Relaxed structures: TaRuNiAl

In TaRuNiAl, every Ru atom was replaced by Co, Cu or Ir. Each began in the structure of TaRuNiAl, and the atoms and the lattice relaxed within its symmetry.

TaRuNiAl (P4mm), relaxed in PBEsol:
{"group": "P4mm", "cell": {"a": 2.98, "c": 6.195}, "sites": [["Al", "1a", 0, 0, 0.9919], ["Ni", "1b", 0.5, 0.5, 0.7699], ["Ru", "1b", 0.5, 0.5, 0.2391], ["Ta", "1a", 0, 0, 0.4991]]}

TaRuNiAl (P4mm), relaxed in r2SCAN:
{"group": "P4mm", "cell": {"a": 3.044, "c": 6.017}, "sites": [["Al", "1a", 0, 0, 0.9895], ["Ni", "1b", 0.5, 0.5, 0.7649], ["Ru", "1b", 0.5, 0.5, 0.2441], ["Ta", "1a", 0, 0, 0.5016]]}

TaCoNiAl (P4mm), relaxed in PBEsol:
{"group": "P4mm", "cell": {"a": 2.763, "c": 6.6}, "sites": [["Al", "1a", 0, 0, 0.0054], ["Co", "1b", 0.5, 0.5, 0.2244], ["Ni", "1b", 0.5, 0.5, 0.7773], ["Ta", "1a", 0, 0, 0.4929]]}

TaCoNiAl (P4mm), relaxed in r2SCAN:
{"group": "P4mm", "cell": {"a": 2.768, "c": 6.623}, "sites": [["Al", "1a", 0, 0, 0.005], ["Co", "1b", 0.5, 0.5, 0.2228], ["Ni", "1b", 0.5, 0.5, 0.779], ["Ta", "1a", 0, 0, 0.4933]]}

TaCuNiAl (P4mm), relaxed in r2SCAN:
{"group": "P4mm", "cell": {"a": 2.851, "c": 6.551}, "sites": [["Al", "1a", 0, 0, 0.9912], ["Cu", "1b", 0.5, 0.5, 0.2222], ["Ni", "1b", 0.5, 0.5, 0.7784], ["Ta", "1a", 0, 0, 0.5082]]}

TaIrNiAl (P4mm), relaxed in r2SCAN:
{"group": "P4mm", "cell": {"a": 2.862, "c": 6.741}, "sites": [["Al", "1a", 0, 0, 0.9895], ["Ir", "1b", 0.5, 0.5, 0.2248], ["Ni", "1b", 0.5, 0.5, 0.7777], ["Ta", "1a", 0, 0, 0.508]]}

TaCoNiAl (P4mm), held on the lattice of TaRuNiAl, spin-polarized, relaxed in PBEsol:
{"group": "P4mm", "cell": {"a": 2.98, "c": 6.195}, "sites": [["Al", "1a", 0, 0, 0.9998], ["Co", "1b", 0.5, 0.5, 0.2382], ["Ni", "1b", 0.5, 0.5, 0.7708], ["Ta", "1a", 0, 0, 0.4913]]}

TaCoNiAl (P4mm), held on the lattice of TaRuNiAl, spin-polarized, relaxed in r2SCAN (doubtful):
{"group": "P4mm", "cell": {"a": 3.042, "c": 6.022}, "sites": [["Al", "1a", 0, 0, 0.0003], ["Co", "1b", 0.5, 0.5, 0.2432], ["Ni", "1b", 0.5, 0.5, 0.7579], ["Ta", "1a", 0, 0, 0.4986]]}
